Magnetic moments of Ho2Eu2C5 (Pbam)

The starting structure is that of Ho4C5 (Pbam), with the Ho on one of its sites replaced by Eu.

VASP relaxed the atoms and the lattice in PBE+U, with PBE PAW potentials (C, Eu, Ho_3), a 520 eV cutoff, Gaussian smearing of 0.1 eV, U = 6 eV on Eu f and 4×2×7 k-points along the computed cell's own vectors. The spins are collinear and spin–orbit coupling is left out, so no moment has an orbital part. An atom's moment is the part within a sphere round it, so the atoms' moments needn't add up to the cell's. In a test, a search of spin orders like the one below ended with antiparallel spins for three in four known antiferromagnets, and with parallel ones for seven in eight ferromagnets.

Computing times, on virtual CPUs of a shared Intel Xeon server
Method | k-points | Work | Runs | Total CPU time
PBE+U (VASP) | 4×2×7 | 1 cell of 18 atoms, relaxed | 12 | 27 h
A total includes any relaxation, mostly from another method's geometry, and further runs for band edges, spin states, other properties or references, whose cells and meshes can differ.

The 4f electrons of Ho are frozen in the core, as in Ho³⁺, so no computed moment includes theirs. By Hund's rules the free ion has 10 μB, from spin and orbit together, and a crystal's field can lower that. The PBE+U formation energy is against the pure elements, each relaxed by the same method, and has no fitted corrections. In a test on known compounds, such values lay typically 0.05 eV per atom from measured enthalpies, and over 0.18 in one case of ten. It doesn't show whether the crystal is stable against other compounds.

The crystal is orthorhombic (Pbam). Its 18-atom cell in extended XYZ format, in Å:
18
Lattice="6.6749 0 0 0 12.8134 0 0 0 3.7537" pbc="T T T"
C 3.337 6.407 1.877
C 0 0 1.877
C 2.497 9.452 0
C 4.177 3.362 0
C 5.835 9.768 0
C 0.84 3.045 0
C 2.527 10.751 0
C 4.147 2.063 0
C 0.81 4.344 0
C 5.865 8.469 0
Eu 1.568 6.973 0
Eu 5.106 5.841 0
Eu 4.906 12.247 0
Eu 1.769 0.566 0
Ho 0.701 10.534 1.877
Ho 5.974 2.28 1.877
Ho 4.038 8.686 1.877
Ho 2.637 4.127 1.877

Spin moments in μB, without the 4f electrons of Ho, in the same order of atoms:
PBE+U: −0.08 0.08 −0.03 −0.03 0.03 0.03 0.02 0.02 −0.02 −0.02 6.68 6.68 −6.68 −6.68 −0.03 −0.03 0.03 0.03

Net spin moment of the 18-atom cell, without the 4f electrons of Ho: PBE+U gives 0.00 μB
Formation energy: PBE+U gives −0.008 eV/atom
Volume: PBE+U gives 17.84 Å³ per atom

In PBE+U the state given has antiparallel spins that cancel, and no gap or one of under 0.1 eV. Its spins started with sizes of 7 μB on Eu. The crystal was first relaxed from a start with parallel spins, and two other patterns of signs were then tried at that geometry. The lower lay 6 meV per atom of Eu below the first state, so it was relaxed in its turn and is the one given. The first had parallel spins, with a net moment of 28.54 μB for this cell. So small a difference leaves the true order open. The relaxation kept the symmetry of the atoms and their starting spins. Any distortions of under 0.02 Å were then averaged out.